Crystal record: Ba3La3AlGa2Si3 (C2)

Ba3La3AlGa2Si3 was built from CaLaGaSi (Amm2) by replacing 33.3% of the Ga by Al in an ordered pattern, then replacing Ca by Ba.

We optimised the atoms and lattice with plane-wave r2SCAN in our DFT code, keeping the symmetry. For comparison we relaxed it with the hybrid HSE06 (our DFT code), PBEsol (our DFT code) and the machine-learned potential PET-OMat-S.

Computing times, on virtual CPUs of a shared AMD EPYC server
Method | k-points | One run
r2SCAN (our DFT code) | 5×5×5 | 2.5 min on 1 CPU
PBEsol (our DFT code) | 5×5×5 | 2.2 min on 1 CPU
mBEEF (VASP) | 5×5×5 | not given
r2SCAN+SOC (our DFT code) | 5×5×5 | 1.8 min on 4 CPUs
HSEsol (our DFT code) | 5×5×5 | 73 s on 8 CPUs
HSE06 (our DFT code) | 5×5×5 | 82 s on 8 CPUs
PET-OMat-S | n/a | under 1 s on 1 CPU
One run is the wall time to compute the 12-atom cell from scratch, at fixed geometry with those k-points, plus any analysis of its bands, orbitals and charges, which differs between methods.

HSE06 tends to make a metal's bands too wide and its moments too large, so a GGA is often nearer to measurement. The density of states is a broadened average over interpolated bands, and can be 20% or more from the value at the Fermi level itself.

data_Ba3La3AlGa2Si3
_symmetry_space_group_name_H-M 'C2'
_symmetry_Int_Tables_number 5
_cell_length_a 9.625
_cell_length_b 12.302
_cell_length_c 6.324
_cell_angle_alpha 90
_cell_angle_beta 102.01
_cell_angle_gamma 90
loop_
_atom_site_label
_atom_site_fract_x
_atom_site_fract_y
_atom_site_fract_z
Si1 0.1661 0.4576 0.3328
Si2 0 0.9584 0
Ba1 0.1627 0.1752 0.3317
Ba2 0 0.6768 0
Al1 0 0.5778 0.5
Ga1 0.3315 0.5786 0.165
La1 0 0.9017 0.5
La2 0.3317 0.9004 0.1653

At 0 K, r2SCAN finds no imaginary vibration at the zone centre.

Property | r2SCAN | HSE06 | PBEsol | PET-OMat-S
Formation energy (eV/atom) | −0.553 | −0.536 | −0.485 | −0.458
Volume per atom (Å³) | 30.52 | 30.51 | 28.73 | 30.47
Bulk modulus (GPa) | n/a | n/a | n/a | 31
Density of states within 0.4 eV of E_F (states/eV per atom) | 0.59 | 0.45 | 0.75 | n/a
Highest phonon at Γ (cm⁻¹) | 326 | n/a | 333 | 312

It has no band gap in r2SCAN. It has none in HSEsol or HSE06 either.